Computed properties of Ti3Nb3SnSb (R3)

This crystal was modelled from Zr3Nb3SnSb (R3; itself made from Nb3Sn by substitution) by replacing Zr by Ti.

Method
We optimised the atoms and lattice with plane-wave PBEsol in VASP, keeping the symmetry. We then ran r2SCAN (VASP) on the result. For comparison we relaxed it with the machine-learned potential PET-OMat-S.

Computing times, on virtual CPUs of a shared server
Method | k-points | One run
PBEsol (VASP) | 7×7×7 | 3.6 min on 1 CPU
r2SCAN (VASP) | 7×7×7 | 3.3 min on 2 CPUs
PET-OMat-S | n/a | under 1 s on 1 CPU
One run is the wall time to compute the 8-atom cell from scratch, at fixed geometry with those k-points, plus any analysis of its bands, orbitals and charges, which differs between methods.

The density of states is a broadened average over interpolated bands, and can be 20% or more from the value at the Fermi level itself.

Structure
data_Ti3Nb3SnSb
_symmetry_space_group_name_H-M 'R3'
_symmetry_Int_Tables_number 146
_cell_length_a 7.406
_cell_length_b 7.406
_cell_length_c 8.904
_cell_angle_alpha 90
_cell_angle_beta 90
_cell_angle_gamma 120
loop_
_atom_site_label
_atom_site_fract_x
_atom_site_fract_y
_atom_site_fract_z
Ti1 0.0007 0.2618 0.2503
Nb1 0.4182 0.3329 0.0831
Sn1 0 0 0.0057
Sb1 0 0 0.4941

Properties
Property | PBEsol | PET-OMat-S | r2SCAN
Formation energy (eV/atom) | −0.340 | −0.304 | n/a
Volume per atom (Å³) | 17.62 | 18.39 | n/a
Bulk modulus (GPa) | n/a | 130 | n/a
Density of states at E_F (states/eV per atom) | 1.41 | n/a | 1.27

It has no band gap in PBEsol, and the states at the Fermi level are mainly Ti d and Nb d.

Stability
At 0 K, PET-OMat-S finds no imaginary vibration in a supercell of 64 atoms.